Relaxed structures: NbSiC2

In NbSiC2, one Nb atom in 8 was replaced by Ga, Sb or Ta. All runs used one cell of 32 atoms, in which the atoms and the lattice relaxed.

Ga substituting for Nb in NbSiC2 (P63mc), 1 in 8, relaxed in LDA (VASP):
{"group": "P3m1", "cell": {"a": 6.329, "c": 10.953}, "sites": [["C", "1a", 0, 0, 0.743], ["C", "1b", "1/3", "2/3", 0.2359], ["C", "1c", "2/3", "1/3", 0.0134], ["C", "1c", "2/3", "1/3", 0.5161], ["C", "3d", 0.0001, 0.5001, 0.7411], ["C", "3d", 0.164, 0.3279, 0.0116], ["C", "3d", 0.1668, 0.3337, 0.5161], ["C", "3d", 0.3328, 0.1664, 0.2378], ["Ga", "1a", 0, 0, 0.9278], ["Nb", "1b", "1/3", "2/3", 0.4346], ["Nb", "3d", 0.0034, 0.5017, 0.9354], ["Nb", "3d", 0.3335, 0.1668, 0.4336], ["Si", "1c", "2/3", "1/3", 0.1912], ["Si", "1c", "2/3", "1/3", 0.6903], ["Si", "3d", 0.1659, 0.3319, 0.6901], ["Si", "3d", 0.1666, 0.3331, 0.1863]]}

Sb substituting for Nb in NbSiC2 (P63mc), 1 in 8, relaxed in LDA (VASP):
{"group": "P3m1", "cell": {"a": 6.356, "c": 11.053}, "sites": [["C", "1a", 0, 0, 0.7348], ["C", "1b", "1/3", "2/3", 0.2377], ["C", "1c", "2/3", "1/3", 0.0131], ["C", "1c", "2/3", "1/3", 0.5151], ["C", "3d", 0.1669, 0.3339, 0.5147], ["C", "3d", 0.17, 0.3401, 0.0178], ["C", "3d", 0.3334, 0.1667, 0.2387], ["C", "3d", 0.5001, 0.0002, 0.739], ["Nb", "1b", "1/3", "2/3", 0.4342], ["Nb", "3d", 0.0026, 0.5013, 0.9339], ["Nb", "3d", 0.3337, 0.1669, 0.4337], ["Sb", "1a", 0, 0, 0.9299], ["Si", "1c", "2/3", "1/3", 0.1901], ["Si", "1c", "2/3", "1/3", 0.6882], ["Si", "3d", 0.1666, 0.3332, 0.1912], ["Si", "3d", 0.1697, 0.3394, 0.6859]]}

Ta substituting for Nb in NbSiC2 (P63mc), 1 in 8, relaxed in LDA (VASP):
{"group": "P3m1", "cell": {"a": 6.338, "c": 11.017}, "sites": [["C", "1a", 0, 0, 0.7396], ["C", "1b", "1/3", "2/3", 0.2383], ["C", "1c", "2/3", "1/3", 0.0148], ["C", "1c", "2/3", "1/3", 0.5144], ["C", "3d", 0.0001, 0.5, 0.7386], ["C", "3d", 0.1667, 0.3334, 0.0141], ["C", "3d", 0.1668, 0.3336, 0.5145], ["C", "3d", 0.3331, 0.1666, 0.2386], ["Nb", "1b", "1/3", "2/3", 0.4334], ["Nb", "3d", 0.3333, 0.1666, 0.4337], ["Nb", "3d", 0.5005, 0.001, 0.9336], ["Si", "1c", "2/3", "1/3", 0.1897], ["Si", "1c", "2/3", "1/3", 0.6894], ["Si", "3d", 0.1667, 0.3334, 0.1892], ["Si", "3d", 0.1668, 0.3335, 0.6891], ["Ta", "1a", 0, 0, 0.9339]]}
